Relaxed structures: Fe3Co2Ni5

The amount of Cu in Fe3Co2Ni5 was varied, by putting it in place of one Ni atom (site 5 of 5) in cells of 40 and 10 atoms. In each cell the atoms and the lattice relaxed.

Fe3Co2Ni5 (P3m1), spin-polarized, relaxed in HSE06 (doubtful):
{"group": "P3m1", "cell": {"a": 2.499, "c": 21.198}, "sites": [["Co", "1a", 0, 0, 0.1477], ["Co", "1a", 0, 0, 0.5505], ["Fe", "1c", "2/3", "1/3", 0.4462], ["Fe", "1c", "2/3", "1/3", 0.6557], ["Fe", "1c", "2/3", "1/3", 0.854], ["Ni", "1a", 0, 0, 0.3433], ["Ni", "1a", 0, 0, 0.7543], ["Ni", "1a", 0, 0, 0.9521], ["Ni", "1c", "2/3", "1/3", 0.0489], ["Ni", "1c", "2/3", "1/3", 0.2473]]}

Cu substituting for Ni (site 5 of 5) in Fe3Co2Ni5 (P3m1), 5% Cu, spin-polarized, relaxed in PBEsol:
{"group": "P3m1", "cell": {"a": 4.924, "c": 20.184}, "sites": [["Co", "1a", 0, 0, 0.1503], ["Co", "1a", 0, 0, 0.5491], ["Co", "3d", 0, 0.5, 0.5491], ["Co", "3d", 0.0005, 0.5002, 0.1504], ["Cu", "1a", 0, 0, 0.9528], ["Fe", "1b", "1/3", "2/3", 0.4482], ["Fe", "1b", "1/3", "2/3", 0.6495], ["Fe", "1b", "1/3", "2/3", 0.8517], ["Fe", "3d", 0.3333, 0.1666, 0.8512], ["Fe", "3d", 0.3333, 0.1666, 0.4482], ["Fe", "3d", 0.3334, 0.1667, 0.6496], ["Ni", "1a", 0, 0, 0.3486], ["Ni", "1a", 0, 0, 0.7504], ["Ni", "1b", "1/3", "2/3", 0.0517], ["Ni", "1b", "1/3", "2/3", 0.2482], ["Ni", "3d", 0, 0.5, 0.951], ["Ni", "3d", 0.0001, 0.5, 0.7507], ["Ni", "3d", 0.3334, 0.1667, 0.2482], ["Ni", "3d", 0.3351, 0.1676, 0.0527], ["Ni", "3d", 0.5, 0, 0.3487]]}

Cu substituting for Ni (site 5 of 5) in Fe3Co2Ni5 (P3m1), 20% Cu, spin-polarized, relaxed in PBEsol:
10
Lattice="2.4636 0 0 -1.2318 2.1336 0 0 0 20.2841" pbc="T T T"
Ni 1.232 0.711 1.113
Co 0 0 3.083
Ni 1.232 0.711 5.056
Ni 0 0 7.084
Fe 1.232 0.711 9.091
Co 0 0 11.123
Fe 1.232 0.711 13.148
Ni 0 0 15.191
Fe 1.232 0.711 17.212
Cu 0 0 19.32

Cu substituting for Ni (site 5 of 5) in Fe3Co2Ni5 (P3m1), 20% Cu, spin-polarized, relaxed in HSE06 (doubtful):
10
Lattice="2.5095 0 0 -1.2547 2.1733 0 0 0 21.3615" pbc="T T T"
Ni 1.255 0.724 1.122
Co 0 0 3.192
Ni 1.255 0.724 5.304
Ni 0 0 7.341
Fe 1.255 0.724 9.527
Co 0 0 11.742
Fe 1.255 0.724 13.972
Ni 0 0 16.072
Fe 1.255 0.724 18.169
Cu 0 0 20.367
